Relaxed structures: Mg2Cd2Se3Te

The amount of Cu in Mg2Cd2Se3Te was varied, by putting it in place of one Cd atom in cells of 48, 32 and 16 atoms. In each cell the atoms and the lattice relaxed.

Mg2Cd2Se3Te (C2), relaxed in LDA (CP2K):
{"group": "C2", "cell": {"a": 13.63, "b": 6.091, "c": 6.078, "beta": 116.43}, "sites": [["Cd", "4c", 0.128, 0.4759, 0.8698], ["Mg", "4c", 0.132, 0.0009, 0.3986], ["Se", "2b", 0, 0.2296, 0.5], ["Se", "4c", 0.2499, 0.7353, 0.7445], ["Te", "2a", 0, 0.7478, 0]]}

Cu substituting for Cd in Mg2Cd2Se3Te (C2), 8.33% Cu, spin-polarized, relaxed in r2SCAN (our DFT code):
48
Lattice="4.1402 9.2022 5.5018 -4.0788 9.1858 -5.5205 -5.4398 -0.0295 10.9721" pbc="T T T"
Mg -3.407 9.194 -3.332
Se -2.706 7.566 -1.454
Se -2.621 13.672 -1.451
Te 0.006 4.59 0.003
Te 0.027 16.88 -0.04
Cd -2.104 2.905 0.716
Cd -1.984 9 0.676
Cd -2.063 15.177 0.693
Se -4.011 10.62 1.371
Mg -6.025 9.171 2.137
Mg 0.83 12.232 2.138
Mg 0.792 6.13 2.165
Se -1.315 7.481 2.746
Se -1.285 13.592 2.682
Se -1.425 1.378 2.777
Mg -3.415 6.108 3.301
Mg -3.391 12.247 3.278
Se -5.389 13.697 4.032
Se -5.389 7.574 4.061
Se 1.44 10.646 4.064
Cd -0.571 15.129 4.742
Cd -0.604 2.931 4.775
Cd -0.587 9.045 4.766
Te -2.723 4.599 5.519
Te -2.704 10.719 5.478
Te -2.669 16.838 5.465
Cd -4.828 2.863 6.162
Cd -4.781 9.003 6.245
Cd -4.837 15.215 6.166
Se -0.013 7.578 6.928
Se -6.834 10.6 6.892
Se 0.004 13.693 6.926
Mg -2.034 6.172 7.713
Mg -1.996 12.236 7.682
Se -4.047 1.353 8.208
Se -4.066 13.668 8.201
Se -4.057 7.623 8.387
Mg -6.107 6.133 8.796
Mg 0.604 9.206 8.836
Mg -6.065 12.177 8.769
Se -1.475 10.576 9.603
Cu -3.226 8.982 10.248
Cd -3.283 15.178 10.247
Cd -3.32 2.885 10.251
Te -5.195 10.546 10.904
Se -2.79 7.682 12.28
Se -2.661 13.722 12.399
Mg -2.014 9.179 14.231

Cu substituting for Cd in Mg2Cd2Se3Te (C2), 8.33% Cu, spin-polarized, relaxed in PBEsol (our DFT code):
48
Lattice="4.1143 9.1424 5.4455 -4.0584 9.1335 -5.4725 -5.4397 -0.0328 10.8912" pbc="T T T"
Mg -3.387 9.145 -3.303
Se -2.703 7.52 -1.424
Se -2.627 13.584 -1.426
Te 0.019 16.768 -0.057
Te 0.001 4.546 -0.003
Cd -2.099 2.887 0.707
Cd -1.972 8.976 0.667
Cd -2.056 15.088 0.68
Se -4.004 10.553 1.35
Mg 0.784 6.094 2.145
Mg -6.01 9.119 2.136
Mg 0.804 12.156 2.105
Se -1.32 7.45 2.712
Se -1.293 13.532 2.661
Se -1.418 1.384 2.753
Mg -3.408 6.076 3.274
Mg -3.389 12.178 3.252
Se 1.411 10.57 4.032
Se -5.394 13.602 4.024
Se -5.389 7.519 4.058
Cd -0.616 2.917 4.742
Cd -0.602 8.987 4.721
Cd -0.581 15.048 4.701
Te -2.705 10.639 5.438
Te -2.677 16.722 5.42
Te -2.73 4.556 5.48
Cd -4.825 2.842 6.111
Cd -4.832 15.12 6.122
Cd -4.769 8.949 6.206
Se -0.016 7.52 6.848
Se -6.811 10.528 6.826
Se 0 13.603 6.843
Mg -1.995 12.162 7.628
Mg -2.037 6.136 7.661
Se -4.053 1.351 8.144
Se -4.069 13.59 8.138
Se -4.048 7.59 8.335
Mg -6.101 6.102 8.727
Mg -6.064 12.097 8.719
Mg 0.592 9.152 8.75
Se -1.491 10.484 9.532
Cd -3.335 2.864 10.174
Cu -3.227 8.93 10.165
Cd -3.299 15.083 10.166
Te -5.194 10.458 10.816
Se -2.798 7.614 12.141
Se -2.67 13.624 12.28
Mg -2.044 9.117 14.093

Cu substituting for Cd in Mg2Cd2Se3Te (C2), 8.33% Cu, spin-polarized, relaxed in HSE06 (our DFT code):
48
Lattice="4.1388 9.2163 5.5089 -4.0796 9.1993 -5.5252 -5.4553 -0.0274 10.9958" pbc="T T T"
Mg -3.406 9.207 -3.338
Se -2.706 7.578 -1.454
Se -2.621 13.687 -1.446
Te 0.006 4.597 0.003
Te 0.027 16.901 -0.035
Cd -2.107 2.914 0.722
Cd -1.993 9.003 0.684
Cd -2.065 15.198 0.698
Se -4.015 10.633 1.38
Mg -6.037 9.186 2.145
Mg 0.781 6.131 2.174
Mg 0.828 12.253 2.152
Se -1.289 13.616 2.693
Se -1.425 1.38 2.779
Se -1.322 7.492 2.757
Mg -3.424 6.115 3.314
Mg -3.399 12.266 3.29
Se -5.401 13.72 4.045
Se -5.401 7.586 4.073
Se 1.436 10.662 4.078
Cd -0.606 2.929 4.783
Cd -0.594 9.058 4.781
Cd -0.583 15.163 4.753
Te -2.727 4.599 5.525
Te -2.711 10.736 5.489
Te -2.682 16.869 5.478
Cd -4.837 2.873 6.183
Cd -4.851 15.243 6.18
Cd -4.792 9.024 6.254
Se -0.018 7.586 6.94
Se -6.846 10.62 6.909
Se -0.002 13.719 6.934
Mg -2.046 6.175 7.718
Mg -2.008 12.263 7.689
Se -4.061 1.358 8.23
Se -4.078 13.695 8.217
Se -4.073 7.627 8.387
Mg -6.123 6.141 8.817
Mg 0.596 9.222 8.85
Mg -6.076 12.198 8.788
Se -1.478 10.61 9.616
Cd -3.335 2.896 10.272
Cu -3.239 8.999 10.273
Cd -3.298 15.203 10.268
Te -5.211 10.563 10.935
Se -2.811 7.689 12.323
Se -2.679 13.743 12.422
Mg -2.031 9.196 14.27

Cu substituting for Cd in Mg2Cd2Se3Te (C2), 12.5% Cu, spin-polarized, relaxed in r2SCAN (our DFT code):
32
Lattice="2.7529 6.15 -5.5046 -2.702 6.1275 5.5049 13.544 0.0573 -0.026" pbc="T T T"
Cd 7.461 5.98 -4.724
Se 5.409 7.586 -4.083
Mg 3.375 6.165 -3.364
Se 14.84 7.624 -2.793
Se 8.218 4.578 -2.617
Mg 6.137 3.142 -2.204
Mg 12.775 6.21 -2.18
Mg 6.17 9.152 -2.187
Se 4.098 4.557 -1.475
Se 10.701 7.581 -1.419
Se 4.2 10.623 -1.388
Cd 2.104 2.932 -0.726
Cu 8.973 5.999 -0.726
Cd 2.131 9.063 -0.733
Te 13.537 10.78 -0.074
Te 6.747 1.569 -0.014
Te 0.015 4.633 0.027
Te 7.022 7.572 -0.02
Cd 11.392 3.056 0.681
Cd 4.789 5.993 0.665
Cd 11.457 9.055 0.671
Se 9.343 4.689 1.293
Se 2.79 7.615 1.413
Se 9.491 10.707 1.422
Mg 7.482 3.104 2.161
Mg 0.818 6.13 2.218
Mg 7.507 9.26 2.18
Se 5.418 4.484 2.748
Se -1.296 7.499 2.75
Mg 10.126 6.202 3.24
Se 8.165 7.649 4.07
Cd 6.162 6.028 4.777

Cu substituting for Cd in Mg2Cd2Se3Te (C2), 12.5% Cu, spin-polarized, relaxed in PBEsol (our DFT code):
32
Lattice="2.7271 6.0793 -5.428 -2.7029 6.071 5.4307 13.5976 0.027 0.0315" pbc="T T T"
Cd 7.448 5.921 -4.639
Se 5.409 7.498 -4.018
Mg 3.371 6.091 -3.299
Se 14.893 7.514 -2.691
Se 8.22 4.542 -2.54
Mg 6.13 3.105 -2.147
Mg 12.815 6.119 -2.105
Mg 6.148 9.059 -2.11
Se 4.091 4.496 -1.407
Se 10.732 7.439 -1.336
Se 4.162 10.515 -1.334
Cd 2.096 2.9 -0.705
Cu 8.962 5.913 -0.705
Cd 2.105 8.971 -0.707
Te 6.787 1.524 0.021
Te 0.009 4.566 0.027
Te 7.025 7.46 -0.002
Te 13.569 10.636 -0.02
Cd 11.445 2.991 0.731
Cd 4.796 5.953 0.689
Cd 11.493 8.936 0.697
Se 9.414 4.601 1.274
Se 2.785 7.53 1.403
Se 9.524 10.558 1.427
Mg 7.536 3.06 2.187
Mg 0.802 6.075 2.2
Mg 7.512 9.147 2.182
Se 5.448 4.43 2.734
Se -1.31 7.442 2.708
Mg 10.162 6.115 3.221
Se 8.193 7.541 4.067
Cd 6.193 5.948 4.746

Cu substituting for Cd in Mg2Cd2Se3Te (C2), 12.5% Cu, spin-polarized, relaxed in HSE06 (our DFT code):
32
Lattice="2.7554 6.1608 -5.5121 -2.7048 6.1433 5.518 13.5548 0.057 -0.0273" pbc="T T T"
Cd 7.467 5.99 -4.739
Se 12.202 4.592 -4.087
Se 5.416 7.601 -4.09
Mg 3.38 6.176 -3.366
Se 14.854 7.641 -2.793
Se 8.219 4.574 -2.641
Mg 6.141 3.139 -2.213
Mg 12.783 6.225 -2.178
Mg 6.176 9.17 -2.192
Se 4.103 4.561 -1.476
Se 10.715 7.618 -1.418
Se 4.203 10.644 -1.391
Cd 2.101 2.94 -0.727
Cu 8.987 6.018 -0.718
Cd 2.132 9.084 -0.731
Te 13.554 10.805 -0.063
Te 6.752 1.571 -0.018
Te 0.012 4.642 0.027
Te 7.031 7.588 -0.016
Cd 11.401 3.061 0.686
Cd 4.791 5.996 0.665
Cd 11.469 9.086 0.684
Se 9.348 4.695 1.313
Se 2.794 7.625 1.411
Mg 7.475 3.11 2.157
Mg 0.815 6.14 2.217
Mg 7.515 9.278 2.189
Se 5.421 4.501 2.757
Se -1.298 7.518 2.759
Mg 10.134 6.214 3.259
Se 8.171 7.667 4.085
Cd 6.166 6.046 4.791

Cu substituting for Cd in Mg2Cd2Se3Te (C2), 25% Cu, relaxed in r2SCAN (our DFT code):
16
Lattice="6.788 -3.0066 0.0477 4.1161 3.0365 5.4588 -2.7152 -6.0802 5.431" pbc="T T T"
Mg 7.491 -2.977 2.228
Se 5.474 -1.532 2.896
Mg 3.385 -2.987 3.244
Se 1.395 -1.582 4.043
Cd -0.61 -3.183 4.729
Cu 6.247 -0.161 4.759
Te 4.043 -4.542 5.442
Te 4.285 1.408 5.442
Cd 1.974 -6.277 6.178
Cd 2.029 -0.088 6.152
Se 6.757 -1.479 6.753
Se -0.014 -4.637 6.866
Mg 4.841 -3.035 7.63
Se 2.728 -1.668 8.171
Mg 0.666 -3.072 8.775
Se 5.357 -4.733 9.557

Cu substituting for Cd in Mg2Cd2Se3Te (C2), 25% Cu, relaxed in PBEsol (our DFT code):
16
Lattice="6.7754 -2.9921 0.0551 4.1117 3.0152 5.4216 -2.692 -6.0244 5.3714" pbc="T T T"
Mg 7.466 -2.96 2.216
Se 5.466 -1.499 2.888
Mg 3.381 -2.963 3.198
Se 1.394 -1.572 4.023
Cd -0.605 -3.149 4.685
Cu 6.243 -0.165 4.726
Te 4.047 -4.509 5.394
Te 4.298 1.377 5.4
Cd 1.986 -6.22 6.118
Cd 2.043 -0.077 6.1
Se 6.767 -1.477 6.674
Se 0.011 -4.598 6.789
Mg 4.852 -3.008 7.576
Se 2.741 -1.638 8.104
Mg 7.452 -6.029 8.761
Se 5.353 -4.702 9.5

Cu substituting for Cd in Mg2Cd2Se3Te (C2), 25% Cu, relaxed in HSE06 (our DFT code):
16
Lattice="6.6593 -2.9846 -0.0053 4.0394 3.1146 5.514 -2.7498 -6.1334 5.4928" pbc="T T T"
Mg 7.342 -2.929 2.203
Se 5.345 -1.507 2.879
Mg 3.306 -2.992 3.254
Se 1.335 -1.564 4.082
Cd -0.657 -3.189 4.779
Cu 6.122 -0.11 4.778
Te 3.898 -4.517 5.486
Te 4.198 1.491 5.521
Cd 1.875 -6.309 6.216
Cd 1.963 -0.087 6.192
Se 6.581 -1.395 6.801
Se -0.091 -4.644 6.93
Mg 4.708 -3.016 7.675
Se 2.62 -1.611 8.264
Mg 0.591 -3.078 8.833
Se 5.165 -4.689 9.642
